Relaxed structures: Re3P4

One point defect at a time was put into Re3P4: P vacancy (next to 1 P and 4 Re); P vacancy (next to 5 Re); Re vacancy (6-fold site). The perfect cell has 35 atoms. Its lattice was held, and the atoms relaxed.

Re3P4 (P-1), relaxed in r2SCAN:
{"group": "P-1", "cell": {"a": 3.03, "b": 6.04, "c": 6.279, "alpha": 113.12, "beta": 103.96, "gamma": 90.0}, "sites": [["P", "2i", 0.0864, 0.436, 0.1722], ["P", "2i", 0.3512, 0.0236, 0.7025], ["Re", "1a", 0, 0, 0], ["Re", "2i", 0.2635, 0.3189, 0.5273]]}

Re3P4 (P-1), relaxed in PBEsol:
{"group": "P-1", "cell": {"a": 2.988, "b": 6.027, "c": 6.261, "alpha": 113.22, "beta": 103.81, "gamma": 90.0}, "sites": [["P", "2i", 0.0841, 0.4359, 0.1676], ["P", "2i", 0.3507, 0.0255, 0.7015], ["Re", "1a", 0, 0, 0], ["Re", "2i", 0.2633, 0.3188, 0.5269]]}

A neutral P vacancy (next to 1 P and 4 Re) in Re3P4 (P-1), 35-atom cell, relaxed in r2SCAN:
34
Lattice="-6.093 4.5447 0.0001 -3.6499 -4.5447 -5.5233 -2.4431 -6.0596 5.5234" pbc="T T T"
P -5.507 -3.044 -5.4
Re -7.327 -3.023 -3.772
Re -7.346 -0.001 -3.692
P -9.747 -2.94 -3.089
P -3.649 -1.606 -3.091
P -6.218 -4.556 -2.365
P -6.042 -1.564 -2.427
Re -8.542 -4.551 -1.774
Re -2.363 -3.115 -1.769
Re -8.462 -1.428 -1.768
P -4.204 -6.038 -0.137
P -10.31 -4.525 -0.109
P -4.207 -3.058 -0.147
P -4.239 -0.007 -0.144
Re -6.085 -7.576 -0.004
Re -6.107 -4.548 -0.002
Re -6.107 -1.554 -0.019
Re -6.108 1.564 -0.011
P -7.975 -6.081 0.145
P -7.977 -3.022 0.122
P -1.869 -1.488 0.114
P -7.949 0.004 0.175
Re -3.667 -1.523 1.74
Re -3.647 -4.545 1.773
Re -9.748 -3.02 1.765
P -6.124 -4.551 2.405
P -6.137 -1.518 2.405
P -8.482 -4.509 3.102
P -2.432 -3.008 3.119
P -8.494 -1.512 3.145
Re -4.889 -6.055 3.751
Re -4.883 -3.031 3.762
P -6.662 -3.037 5.393
Re -8.5 -1.516 5.449

A neutral P vacancy (next to 1 P and 4 Re) in Re3P4 (P-1), 35-atom cell, relaxed in PBEsol:
34
Lattice="-6.0797 4.4818 0.0048 -3.6376 -4.4818 -5.5052 -2.4421 -5.9757 5.5101" pbc="T T T"
P -5.501 -3.005 -5.367
Re -7.313 -2.981 -3.758
Re -7.323 -0.002 -3.688
P -9.748 -2.895 -3.078
P -3.665 -1.59 -3.089
P -6.171 -4.492 -2.351
P -6.008 -1.538 -2.412
Re -8.512 -4.485 -1.762
Re -2.36 -3.057 -1.757
Re -8.445 -1.419 -1.754
P -4.188 -3.011 -0.156
P -4.222 -0.006 -0.154
P -4.188 -5.956 -0.149
P -10.276 -4.47 -0.115
Re -6.07 -7.474 0
Re -6.097 -4.483 0.009
Re -6.094 -1.527 -0.01
Re -6.092 1.537 -0.004
P -7.973 -2.976 0.139
P -1.881 -1.47 0.125
P -7.964 -5.997 0.168
P -7.944 0.005 0.186
Re -3.666 -1.502 1.739
Re -3.647 -4.482 1.768
Re -9.735 -2.979 1.768
P -6.134 -4.487 2.402
P -6.144 -1.493 2.404
P -8.448 -4.451 3.103
P -2.405 -2.968 3.112
P -8.461 -1.492 3.142
Re -4.88 -5.975 3.744
Re -4.869 -2.989 3.758
P -6.638 -2.991 5.371
Re -8.488 -1.497 5.451

A neutral P vacancy (next to 5 Re) in Re3P4 (P-1), 35-atom cell, relaxed in r2SCAN:
34
Lattice="-6.093 4.5447 0.0001 -3.6499 -4.5447 -5.5233 -2.4431 -6.0596 5.5234" pbc="T T T"
Re -7.331 -3.011 -3.769
Re -7.343 -0.01 -3.777
P -3.579 -4.548 -3.14
P -9.744 -3.026 -3.101
P -3.652 -1.482 -3.143
P -6.149 -4.541 -2.381
P -6.097 -1.51 -2.405
Re -8.526 -4.512 -1.773
Re -2.418 -3.024 -1.765
Re -8.502 -1.515 -1.752
P -10.337 -4.556 -0.167
P -4.251 -3.041 -0.168
P -4.243 -6.073 -0.129
P -4.227 -0.003 -0.131
Re -6.014 -7.645 -0.015
Re -6.012 -4.485 -0.014
Re -6.09 -1.489 0.002
Re -0.034 -0.017 0.005
Re -6.096 1.52 0
P -7.949 -8.98 0.144
P -7.966 0.002 0.149
P -7.94 -3.134 0.151
P -1.88 -1.517 0.152
Re -3.67 -4.549 1.775
Re -9.753 -3.035 1.787
Re -3.689 -1.513 1.793
P -6.108 -4.577 2.398
P -6.09 -1.513 2.44
P -8.522 -4.568 3.102
P -2.443 -3.022 3.121
P -8.548 -1.51 3.12
Re -4.879 -3.067 3.747
Re -4.872 -6.066 3.769
P -6.677 -2.997 5.358

A neutral P vacancy (next to 5 Re) in Re3P4 (P-1), 35-atom cell, relaxed in PBEsol:
34
Lattice="-6.0797 4.4818 0.0048 -3.6376 -4.4818 -5.5052 -2.4421 -5.9757 5.5101" pbc="T T T"
Re -7.326 -0.01 -3.765
Re -7.315 -2.975 -3.749
P -3.616 -4.487 -3.123
P -9.745 -2.989 -3.08
P -3.672 -1.46 -3.129
P -6.083 -4.483 -2.382
P -6.05 -1.486 -2.397
Re -8.491 -4.458 -1.752
Re -2.413 -2.984 -1.76
Re -8.478 -1.493 -1.741
P -10.306 -4.489 -0.169
P -4.235 -3.001 -0.176
P -4.219 -5.988 -0.139
P -4.205 -0.003 -0.139
Re -6.012 -7.524 -0.011
Re -6.012 -4.436 -0.007
Re -6.082 -1.47 0.009
Re -0.034 -0.016 0.005
Re -6.081 1.495 0.005
P -7.941 -8.862 0.166
P -7.933 -3.083 0.171
P -1.888 -1.499 0.163
P -7.964 0.004 0.165
Re -3.67 -4.484 1.771
Re -9.737 -2.99 1.785
Re -3.685 -1.493 1.781
P -6.12 -4.508 2.4
P -6.108 -1.492 2.443
P -8.482 -4.505 3.098
P -2.412 -2.98 3.112
P -8.497 -1.488 3.116
Re -4.859 -5.98 3.766
Re -4.863 -3.016 3.752
P -6.658 -2.958 5.338

A neutral Re vacancy (6-fold site) in Re3P4 (P-1), 35-atom cell, relaxed in r2SCAN:
{"group": "P-1", "cell": {"a": 7.601, "b": 8.03, "c": 8.555, "alpha": 94.97, "beta": 101.22, "gamma": 91.49}, "sites": [["P", "2i", 0.0517, 0.2306, 0.2114], ["P", "2i", 0.0811, 0.3793, 0.5944], ["P", "2i", 0.1088, 0.8211, 0.1995], ["P", "2i", 0.143, 0.9756, 0.5882], ["P", "2i", 0.2519, 0.4286, 0.0079], ["P", "2i", 0.2819, 0.5814, 0.3945], ["P", "2i", 0.3164, 0.0235, 0.9988], ["P", "2i", 0.3513, 0.1722, 0.3917], ["P", "2i", 0.4493, 0.627, 0.8081], ["P", "2i", 0.4784, 0.7806, 0.1961], ["Re", "2i", 0.0405, 0.515, 0.165], ["Re", "2i", 0.16, 0.6876, 0.6336], ["Re", "2i", 0.2068, 0.2071, 0.7937], ["Re", "2i", 0.2332, 0.7243, 0.9663], ["Re", "2i", 0.3556, 0.886, 0.4317], ["Re", "2i", 0.398, 0.3989, 0.5997], ["Re", "2i", 0.4411, 0.9143, 0.7674]]}

A neutral Re vacancy (6-fold site) in Re3P4 (P-1), 35-atom cell, relaxed in PBEsol:
{"group": "P-1", "cell": {"a": 7.553, "b": 7.977, "c": 8.487, "alpha": 94.52, "beta": 100.71, "gamma": 91.9}, "sites": [["P", "2i", 0.0535, 0.2267, 0.209], ["P", "2i", 0.0796, 0.3795, 0.5929], ["P", "2i", 0.1091, 0.8237, 0.2006], ["P", "2i", 0.1405, 0.9766, 0.5877], ["P", "2i", 0.2558, 0.4271, 0.0097], ["P", "2i", 0.28, 0.5808, 0.3934], ["P", "2i", 0.3147, 0.0251, 0.001], ["P", "2i", 0.3489, 0.1736, 0.3906], ["P", "2i", 0.4527, 0.6257, 0.8103], ["P", "2i", 0.4764, 0.78, 0.1947], ["Re", "2i", 0.0401, 0.5148, 0.1653], ["Re", "2i", 0.1596, 0.6873, 0.6344], ["Re", "2i", 0.2075, 0.2071, 0.7929], ["Re", "2i", 0.2333, 0.7239, 0.9668], ["Re", "2i", 0.3559, 0.8856, 0.4321], ["Re", "2i", 0.3989, 0.3996, 0.5998], ["Re", "2i", 0.4411, 0.9151, 0.768]]}
